Relaxed structures: GdNiP

In GdNiP, one Ni atom in 12 was replaced by Al or Co. All runs used one cell of 36 atoms, in which the atoms and the lattice relaxed.

GdNiP (P63/mmc), spin-polarized, relaxed in PBEsol:
{"group": "P6_3/mmc", "cell": {"a": 3.878, "c": 15.412}, "sites": [["Gd", "2a", 0, 0, 0], ["Gd", "2b", 0, 0, 0.25], ["Ni", "4f", "1/3", "2/3", 0.6268], ["P", "4f", "1/3", "2/3", 0.1236]]}

GdNiP (P63/mmc), spin-polarized, relaxed in r2SCAN:
{"group": "P6_3/mmc", "cell": {"a": 3.887, "c": 15.819}, "sites": [["Gd", "2a", 0, 0, 0], ["Gd", "2b", 0, 0, 0.25], ["Ni", "4f", "1/3", "2/3", 0.1259], ["P", "4f", "1/3", "2/3", 0.624]]}

Al substituting for Ni in GdNiP (P63/mmc), 1 in 12, spin-polarized, relaxed in PBEsol:
{"group": "P31m", "cell": {"a": 6.728, "c": 15.548}, "sites": [["Al", "1a", 0, 0, 0.1312], ["Gd", "3c", 0, 0.6606, 0.2568], ["Gd", "3c", 0, 0.664, 0.994], ["Gd", "3c", 0, 0.6664, 0.7483], ["Gd", "3c", 0, 0.6679, 0.5016], ["Ni", "1a", 0, 0, 0.3702], ["Ni", "2b", "1/3", "2/3", 0.1258], ["Ni", "2b", "1/3", "2/3", 0.3757], ["Ni", "3c", 0, 0.333, 0.8718], ["Ni", "3c", 0, 0.3334, 0.6264], ["P", "1a", 0, 0, 0.6243], ["P", "1a", 0, 0, 0.8756], ["P", "2b", "1/3", "2/3", 0.6235], ["P", "2b", "1/3", "2/3", 0.8733], ["P", "3c", 0, 0.3325, 0.379], ["P", "3c", 0, 0.346, 0.1227]]}

Al substituting for Ni in GdNiP (P63/mmc), 1 in 12, spin-polarized, relaxed in r2SCAN:
{"group": "P31m", "cell": {"a": 6.75, "c": 15.921}, "sites": [["Al", "1a", 0, 0, 0.8704], ["Gd", "3c", 0, 0.3327, 0.4987], ["Gd", "3c", 0, 0.3335, 0.2513], ["Gd", "3c", 0, 0.3364, 0.006], ["Gd", "3c", 0, 0.3387, 0.7435], ["Ni", "1a", 0, 0, 0.6281], ["Ni", "2b", "1/3", "2/3", 0.6241], ["Ni", "2b", "1/3", "2/3", 0.8747], ["Ni", "3c", 0, 0.6667, 0.3744], ["Ni", "3c", 0, 0.667, 0.1272], ["P", "1a", 0, 0, 0.1246], ["P", "1a", 0, 0, 0.3757], ["P", "2b", "1/3", "2/3", 0.1268], ["P", "2b", "1/3", "2/3", 0.3759], ["P", "3c", 0, 0.6542, 0.8766], ["P", "3c", 0, 0.6674, 0.6218]]}

Co substituting for Ni in GdNiP (P63/mmc), 1 in 12, spin-polarized, relaxed in PBEsol:
{"group": "P31m", "cell": {"a": 6.709, "c": 15.44}, "sites": [["Co", "1a", 0, 0, 0.8714], ["Gd", "3c", 0, 0.6668, 0.2499], ["Gd", "3c", 0, 0.6668, 0.5002], ["Gd", "3c", 0, 0.6688, 0.9996], ["Gd", "3c", 0, 0.6696, 0.7507], ["Ni", "1a", 0, 0, 0.6263], ["Ni", "2b", "1/3", "2/3", 0.6268], ["Ni", "2b", "1/3", "2/3", 0.8725], ["Ni", "3c", 0, 0.3334, 0.3737], ["Ni", "3c", 0, 0.3335, 0.1261], ["P", "1a", 0, 0, 0.125], ["P", "1a", 0, 0, 0.3765], ["P", "2b", "1/3", "2/3", 0.124], ["P", "2b", "1/3", "2/3", 0.3762], ["P", "3c", 0, 0.3318, 0.877], ["P", "3c", 0, 0.334, 0.6235]]}

Co substituting for Ni in GdNiP (P63/mmc), 1 in 12, spin-polarized, relaxed in r2SCAN (doubtful):
{"group": "P31m", "cell": {"a": 6.728, "c": 15.84}, "sites": [["Co", "1a", 0, 0, 0.1291], ["Gd", "3c", 0, 0.6668, 0.7498], ["Gd", "3c", 0, 0.6669, 0.5], ["Gd", "3c", 0, 0.6682, 0.9999], ["Gd", "3c", 0, 0.6693, 0.2495], ["Ni", "1a", 0, 0, 0.3752], ["Ni", "2b", "1/3", "2/3", 0.127], ["Ni", "2b", "1/3", "2/3", 0.3745], ["Ni", "3c", 0, 0.3334, 0.6259], ["Ni", "3c", 0, 0.3335, 0.8742], ["P", "1a", 0, 0, 0.6237], ["P", "1a", 0, 0, 0.8748], ["P", "2b", "1/3", "2/3", 0.6238], ["P", "2b", "1/3", "2/3", 0.8753], ["P", "3c", 0, 0.3322, 0.1232], ["P", "3c", 0, 0.3339, 0.3762]]}
